Relaxed structures: InB3N4

In InB3N4, every In atom was replaced by Al or Sc. Each began in the structure of InB3N4, and the atoms and the lattice relaxed within its symmetry.

ScB3N4 (P-43m), relaxed in LDA (GPAW):
{"group": "P-43m", "cell": {"a": 3.916}, "sites": [["B", "3c", 0, 0.5, 0.5], ["N", "4e", 0.2803, 0.2803, 0.2803], ["Sc", "1a", 0, 0, 0]]}
